Relaxed structures: Os

Superlattices of Os and Ru were built with (0001) interfaces. Each has n planes of Os and then n of Ru, and n was varied. Each stands free: its atoms and lattice relaxed, so the two kinds of layer share one in-plane lattice. The two pure crystals are given unstrained, in the same structure.

Os (P63/mmc), relaxed in PW91 (Quantum ESPRESSO):
{"group": "P6_3/mmc", "cell": {"a": 2.757, "c": 4.349}, "sites": [["Os", "2c", "1/3", "2/3", 0.25]]}

RuOs (P-6m2), 1 + 1 superlattice, relaxed in PBEsol (VASP):
{"group": "P-6m2", "cell": {"a": 2.71, "c": 4.282}, "sites": [["Os", "1d", "1/3", "2/3", 0.5], ["Ru", "1e", "2/3", "1/3", 0]]}

RuOs (P-6m2), 1 + 1 superlattice, relaxed in PW91 (Quantum ESPRESSO):
{"group": "P-6m2", "cell": {"a": 2.74, "c": 4.325}, "sites": [["Os", "1d", "1/3", "2/3", 0.5], ["Ru", "1e", "2/3", "1/3", 0]]}

RuOs (P-6m2), 1 + 1 superlattice, relaxed in r2SCAN (VASP):
{"group": "P-6m2", "cell": {"a": 2.721, "c": 4.294}, "sites": [["Os", "1d", "1/3", "2/3", 0.5], ["Ru", "1e", "2/3", "1/3", 0]]}

RuOs (P-3m1), 2 + 2 superlattice, relaxed in PBEsol (VASP):
{"group": "P-3m1", "cell": {"a": 2.712, "c": 8.558}, "sites": [["Os", "2d", "1/3", "2/3", 0.6255], ["Ru", "2d", "1/3", "2/3", 0.1245]]}

RuOs (P-3m1), 2 + 2 superlattice, relaxed in PW91 (Quantum ESPRESSO):
{"group": "P-3m1", "cell": {"a": 2.742, "c": 8.647}, "sites": [["Os", "2d", "1/3", "2/3", 0.6251], ["Ru", "2d", "1/3", "2/3", 0.125]]}

RuOs (P-6m2), 3 + 3 superlattice, relaxed in PBEsol (VASP):
{"group": "P-6m2", "cell": {"a": 2.713, "c": 12.831}, "sites": [["Os", "1f", "2/3", "1/3", 0.5], ["Os", "2h", "1/3", "2/3", 0.3318], ["Ru", "1c", "1/3", "2/3", 0], ["Ru", "2i", "2/3", "1/3", 0.1651]]}

RuOs (P-6m2), 3 + 3 superlattice, relaxed in PW91 (Quantum ESPRESSO):
{"group": "P-6m2", "cell": {"a": 2.743, "c": 12.963}, "sites": [["Os", "1f", "2/3", "1/3", 0.5], ["Os", "2h", "1/3", "2/3", 0.3322], ["Ru", "1c", "1/3", "2/3", 0], ["Ru", "2i", "2/3", "1/3", 0.1657]]}

Ru (P63/mmc), relaxed in PW91 (Quantum ESPRESSO):
{"group": "P6_3/mmc", "cell": {"a": 2.726, "c": 4.293}, "sites": [["Ru", "2c", "1/3", "2/3", 0.25]]}
